Relaxed structures: Ga7P4Sb3

In Ga7P4Sb3, every Ga atom was replaced by Al or In. Each began in the structure of Ga7P4Sb3, and the atoms and the lattice relaxed within its symmetry.

Ga7P4Sb3 (R3m), relaxed in PBEsol (our DFT code):
{"group": "R3m", "cell": {"a": 4.051, "c": 69.648}, "sites": [["Ga", "3a", 0, 0, 0.0015], ["Ga", "3a", 0, 0, 0.1417], ["Ga", "3a", 0, 0, 0.2819], ["Ga", "3a", 0, 0, 0.4311], ["Ga", "3a", 0, 0, 0.5716], ["Ga", "3a", 0, 0, 0.7206], ["Ga", "3a", 0, 0, 0.8523], ["P", "3a", 0, 0, 0.1756], ["P", "3a", 0, 0, 0.465], ["P", "3a", 0, 0, 0.6053], ["P", "3a", 0, 0, 0.7543], ["Sb", "3a", 0, 0, 0.039], ["Sb", "3a", 0, 0, 0.3199], ["Sb", "3a", 0, 0, 0.8902]]}

Ga7P4Sb3 (R3m), relaxed in BEEF-vdW (VASP):
{"group": "R3m", "cell": {"a": 4.128, "c": 70.979}, "sites": [["Ga", "3a", 0, 0, 0.0015], ["Ga", "3a", 0, 0, 0.1417], ["Ga", "3a", 0, 0, 0.2819], ["Ga", "3a", 0, 0, 0.4312], ["Ga", "3a", 0, 0, 0.5715], ["Ga", "3a", 0, 0, 0.7207], ["Ga", "3a", 0, 0, 0.8523], ["P", "3a", 0, 0, 0.1755], ["P", "3a", 0, 0, 0.4649], ["P", "3a", 0, 0, 0.6052], ["P", "3a", 0, 0, 0.7543], ["Sb", "3a", 0, 0, 0.0391], ["Sb", "3a", 0, 0, 0.32], ["Sb", "3a", 0, 0, 0.8902]]}

Al7P4Sb3 (R3m), relaxed in PBEsol (our DFT code):
{"group": "R3m", "cell": {"a": 4.068, "c": 70.135}, "sites": [["Al", "3a", 0, 0, 0.1479], ["Al", "3a", 0, 0, 0.2792], ["Al", "3a", 0, 0, 0.4284], ["Al", "3a", 0, 0, 0.5688], ["Al", "3a", 0, 0, 0.7181], ["Al", "3a", 0, 0, 0.8583], ["Al", "3a", 0, 0, 0.9986], ["P", "3a", 0, 0, 0.2454], ["P", "3a", 0, 0, 0.3946], ["P", "3a", 0, 0, 0.535], ["P", "3a", 0, 0, 0.8245], ["Sb", "3a", 0, 0, 0.1101], ["Sb", "3a", 0, 0, 0.6803], ["Sb", "3a", 0, 0, 0.9609]]}

Al7P4Sb3 (R3m), relaxed in BEEF-vdW (VASP):
{"group": "R3m", "cell": {"a": 4.109, "c": 70.902}, "sites": [["Al", "3a", 0, 0, 0.148], ["Al", "3a", 0, 0, 0.279], ["Al", "3a", 0, 0, 0.4284], ["Al", "3a", 0, 0, 0.5687], ["Al", "3a", 0, 0, 0.7181], ["Al", "3a", 0, 0, 0.8584], ["Al", "3a", 0, 0, 0.9985], ["P", "3a", 0, 0, 0.2454], ["P", "3a", 0, 0, 0.3947], ["P", "3a", 0, 0, 0.535], ["P", "3a", 0, 0, 0.8246], ["Sb", "3a", 0, 0, 0.1101], ["Sb", "3a", 0, 0, 0.6802], ["Sb", "3a", 0, 0, 0.9608]]}

In7P4Sb3 (R3m), relaxed in PBEsol (our DFT code):
{"group": "R3m", "cell": {"a": 4.348, "c": 74.824}, "sites": [["In", "3a", 0, 0, 0.1476], ["In", "3a", 0, 0, 0.2795], ["In", "3a", 0, 0, 0.4285], ["In", "3a", 0, 0, 0.569], ["In", "3a", 0, 0, 0.718], ["In", "3a", 0, 0, 0.8583], ["In", "3a", 0, 0, 0.9986], ["P", "3a", 0, 0, 0.2457], ["P", "3a", 0, 0, 0.3945], ["P", "3a", 0, 0, 0.5349], ["P", "3a", 0, 0, 0.8241], ["Sb", "3a", 0, 0, 0.1099], ["Sb", "3a", 0, 0, 0.6802], ["Sb", "3a", 0, 0, 0.9613]]}

In7P4Sb3 (R3m), relaxed in BEEF-vdW (VASP):
{"group": "R3m", "cell": {"a": 4.442, "c": 76.495}, "sites": [["In", "3a", 0, 0, 0.0015], ["In", "3a", 0, 0, 0.1417], ["In", "3a", 0, 0, 0.2819], ["In", "3a", 0, 0, 0.4311], ["In", "3a", 0, 0, 0.5715], ["In", "3a", 0, 0, 0.7206], ["In", "3a", 0, 0, 0.8523], ["P", "3a", 0, 0, 0.1757], ["P", "3a", 0, 0, 0.465], ["P", "3a", 0, 0, 0.6054], ["P", "3a", 0, 0, 0.7544], ["Sb", "3a", 0, 0, 0.0389], ["Sb", "3a", 0, 0, 0.3199], ["Sb", "3a", 0, 0, 0.8901]]}

Al7P4Sb3 (R3m), held on the lattice of Ga7P4Sb3, relaxed in r2SCAN (our DFT code):
{"group": "R3m", "cell": {"a": 4.064, "c": 69.85}, "sites": [["Al", "3a", 0, 0, 0.1478], ["Al", "3a", 0, 0, 0.2793], ["Al", "3a", 0, 0, 0.4284], ["Al", "3a", 0, 0, 0.5689], ["Al", "3a", 0, 0, 0.718], ["Al", "3a", 0, 0, 0.8583], ["Al", "3a", 0, 0, 0.9986], ["P", "3a", 0, 0, 0.2455], ["P", "3a", 0, 0, 0.3946], ["P", "3a", 0, 0, 0.535], ["P", "3a", 0, 0, 0.8244], ["Sb", "3a", 0, 0, 0.1101], ["Sb", "3a", 0, 0, 0.6802], ["Sb", "3a", 0, 0, 0.961]]}

Al7P4Sb3 (R3m), held on the lattice of Ga7P4Sb3, relaxed in PBEsol (our DFT code):
{"group": "R3m", "cell": {"a": 4.051, "c": 69.648}, "sites": [["Al", "3a", 0, 0, 0.0014], ["Al", "3a", 0, 0, 0.1417], ["Al", "3a", 0, 0, 0.2819], ["Al", "3a", 0, 0, 0.4312], ["Al", "3a", 0, 0, 0.5716], ["Al", "3a", 0, 0, 0.7208], ["Al", "3a", 0, 0, 0.852], ["P", "3a", 0, 0, 0.1756], ["P", "3a", 0, 0, 0.4651], ["P", "3a", 0, 0, 0.6055], ["P", "3a", 0, 0, 0.7547], ["Sb", "3a", 0, 0, 0.0391], ["Sb", "3a", 0, 0, 0.3197], ["Sb", "3a", 0, 0, 0.8898]]}

Al7P4Sb3 (R3m), held on the lattice of Ga7P4Sb3, relaxed in BEEF-vdW (VASP):
{"group": "R3m", "cell": {"a": 4.128, "c": 70.98}, "sites": [["Al", "3a", 0, 0, 0.0015], ["Al", "3a", 0, 0, 0.1416], ["Al", "3a", 0, 0, 0.2819], ["Al", "3a", 0, 0, 0.4312], ["Al", "3a", 0, 0, 0.5716], ["Al", "3a", 0, 0, 0.721], ["Al", "3a", 0, 0, 0.852], ["P", "3a", 0, 0, 0.1754], ["P", "3a", 0, 0, 0.465], ["P", "3a", 0, 0, 0.6053], ["P", "3a", 0, 0, 0.7546], ["Sb", "3a", 0, 0, 0.0393], ["Sb", "3a", 0, 0, 0.3198], ["Sb", "3a", 0, 0, 0.8899]]}
